Relaxed structures: InGaN2

In InGaN2, a fraction x of the In atoms was replaced by Sc. Every composition used one cell of 16 atoms with 4 of these sites, and the atoms and the lattice relaxed.

ScInGa2N4 (P1), relaxed in PBEsol (VASP):
16
Lattice="-2.8879 1.6512 -5.3509 2.9815 -1.6721 -5.3605 0.0061 -6.6361 -0.0128" pbc="T T T"
N 0.961 -5.033 -8.665
N 0.972 -1.626 -8.74
Ga -0.87 -4.983 -8.075
Ga -0.857 -1.679 -8.092
N -0.802 -5.026 -6.095
N -0.802 -1.645 -6.109
N 1.87 -6.649 -5.974
N 1.919 -3.328 -5.869
In -1.917 -3.334 -5.433
Sc -1.906 -0.021 -5.436
Ga 1.013 -4.992 -5.326
Ga 1.003 -1.672 -5.331
N 1.084 -4.983 -3.331
N 1.096 -1.663 -3.337
Sc -0.953 -4.982 -2.686
In -0.967 -1.65 -2.65
